Relaxed structures: Y3Zn2In

In Y3Zn2In, a fraction x of the Zn atoms was replaced by Hg. Every composition used one cell of 12 atoms with 4 of these sites, and the atoms and the lattice relaxed.

Y3Zn2In (P4/mmm), relaxed in PBEsol:
{"group": "P4/mmm", "cell": {"a": 3.52, "c": 11.148}, "sites": [["In", "1d", 0.5, 0.5, 0.5], ["Y", "1a", 0, 0, 0], ["Y", "2g", 0, 0, 0.3149], ["Zn", "2h", 0.5, 0.5, 0.1533]]}

Y3Zn2In (P4/mmm), relaxed in HSE06:
{"group": "P4/mmm", "cell": {"a": 3.585, "c": 11.288}, "sites": [["In", "1d", 0.5, 0.5, 0.5], ["Y", "1a", 0, 0, 0], ["Y", "2g", 0, 0, 0.3169], ["Zn", "2h", 0.5, 0.5, 0.1531]]}

Y3Zn2In (P4/mmm), relaxed in HSE12s:
{"group": "P4/mmm", "cell": {"a": 3.598, "c": 11.303}, "sites": [["In", "1d", 0.5, 0.5, 0.5], ["Y", "1a", 0, 0, 0], ["Y", "2g", 0, 0, 0.3176], ["Zn", "2h", 0.5, 0.5, 0.1537]]}

Y6Zn3HgIn2 (I4mm), relaxed in PBEsol:
{"group": "I4mm", "cell": {"a": 5.016, "c": 22.46}, "sites": [["Hg", "2a", 0, 0, 0.0767], ["In", "2a", 0, 0, 0.2521], ["In", "2a", 0, 0, 0.7519], ["Y", "4b", 0, 0.5, 0.1613], ["Y", "4b", 0, 0.5, 0.3425], ["Y", "4b", 0, 0.5, 0.4966], ["Zn", "2a", 0, 0, 0.4213], ["Zn", "2a", 0, 0, 0.5768], ["Zn", "2a", 0, 0, 0.9204]]}

Y6Zn3HgIn2 (I4mm), relaxed in r2SCAN+SOC:
{"group": "I4mm", "cell": {"a": 5.081, "c": 22.637}, "sites": [["Hg", "2a", 0, 0, 0.0762], ["In", "2a", 0, 0, 0.252], ["In", "2a", 0, 0, 0.7517], ["Y", "4b", 0, 0.5, 0.1609], ["Y", "4b", 0, 0.5, 0.3424], ["Y", "4b", 0, 0.5, 0.4971], ["Zn", "2a", 0, 0, 0.4219], ["Zn", "2a", 0, 0, 0.5767], ["Zn", "2a", 0, 0, 0.9207]]}

Y3ZnHgIn (I4/mmm), relaxed in PBEsol:
{"group": "I4/mmm", "cell": {"a": 5.073, "c": 22.492}, "sites": [["Hg", "4e", 0, 0, 0.3284], ["In", "2a", 0, 0, 0], ["In", "2b", 0, 0, 0.5], ["Y", "4d", 0, 0.5, 0.25], ["Y", "8g", 0, 0.5, 0.0888], ["Zn", "4e", 0, 0, 0.1703]]}

Y3ZnHgIn (I4/mmm), relaxed in r2SCAN+SOC:
{"group": "I4/mmm", "cell": {"a": 5.127, "c": 22.703}, "sites": [["Hg", "4e", 0, 0, 0.3272], ["In", "2a", 0, 0, 0], ["In", "2b", 0, 0, 0.5], ["Y", "4d", 0, 0.5, 0.25], ["Y", "8g", 0, 0.5, 0.0894], ["Zn", "4e", 0, 0, 0.1705]]}

Y3ZnHgIn (I4/mmm), relaxed in HSE06:
{"group": "I4/mmm", "cell": {"a": 5.15, "c": 22.78}, "sites": [["Hg", "4e", 0, 0, 0.3275], ["In", "2a", 0, 0, 0], ["In", "2b", 0, 0, 0.5], ["Y", "4d", 0, 0.5, 0.25], ["Y", "8g", 0, 0.5, 0.0886], ["Zn", "4e", 0, 0, 0.1708]]}

Y3ZnHgIn (I4/mmm), relaxed in HSE12s:
{"group": "I4/mmm", "cell": {"a": 5.167, "c": 22.782}, "sites": [["Hg", "4e", 0, 0, 0.3279], ["In", "2a", 0, 0, 0], ["In", "2b", 0, 0, 0.5], ["Y", "4d", 0, 0.5, 0.25], ["Y", "8g", 0, 0.5, 0.0884], ["Zn", "4e", 0, 0, 0.1705]]}

Y6ZnHg3In2 (I4mm), relaxed in PBEsol:
{"group": "I4mm", "cell": {"a": 5.102, "c": 22.614}, "sites": [["Hg", "2a", 0, 0, 0.0795], ["Hg", "2a", 0, 0, 0.5784], ["Hg", "2a", 0, 0, 0.9192], ["In", "2a", 0, 0, 0.2517], ["In", "2a", 0, 0, 0.7512], ["Y", "4b", 0, 0.5, 0.1638], ["Y", "4b", 0, 0.5, 0.3389], ["Y", "4b", 0, 0.5, 0.4977], ["Zn", "2a", 0, 0, 0.4191]]}

Y6ZnHg3In2 (I4mm), relaxed in r2SCAN+SOC:
{"group": "I4mm", "cell": {"a": 5.162, "c": 22.751}, "sites": [["Hg", "2a", 0, 0, 0.0793], ["Hg", "2a", 0, 0, 0.5776], ["Hg", "2a", 0, 0, 0.9201], ["In", "2a", 0, 0, 0.2517], ["In", "2a", 0, 0, 0.7511], ["Y", "4b", 0, 0.5, 0.1628], ["Y", "4b", 0, 0.5, 0.3393], ["Y", "4b", 0, 0.5, 0.4983], ["Zn", "2a", 0, 0, 0.4195]]}

Y3Hg2In (P4/mmm), relaxed in r2SCAN:
{"group": "P4/mmm", "cell": {"a": 3.706, "c": 11.283}, "sites": [["Hg", "2h", 0.5, 0.5, 0.1623], ["In", "1d", 0.5, 0.5, 0.5], ["Y", "1a", 0, 0, 0], ["Y", "2g", 0, 0, 0.3275]]}

Y3Hg2In (P4/mmm), relaxed in PBEsol:
{"group": "P4/mmm", "cell": {"a": 3.656, "c": 11.204}, "sites": [["Hg", "2h", 0.5, 0.5, 0.1629], ["In", "1d", 0.5, 0.5, 0.5], ["Y", "1a", 0, 0, 0], ["Y", "2g", 0, 0, 0.3277]]}

Y3Hg2In (P4/mmm), relaxed in r2SCAN+SOC:
{"group": "P4/mmm", "cell": {"a": 3.697, "c": 11.254}, "sites": [["Hg", "2h", 0.5, 0.5, 0.1622], ["In", "1d", 0.5, 0.5, 0.5], ["Y", "1a", 0, 0, 0], ["Y", "2g", 0, 0, 0.3264]]}

Y3Hg2In (P4/mmm), relaxed in HSE12s:
{"group": "P4/mmm", "cell": {"a": 3.728, "c": 11.273}, "sites": [["Hg", "2h", 0.5, 0.5, 0.1631], ["In", "1d", 0.5, 0.5, 0.5], ["Y", "1a", 0, 0, 0], ["Y", "2g", 0, 0, 0.3283]]}
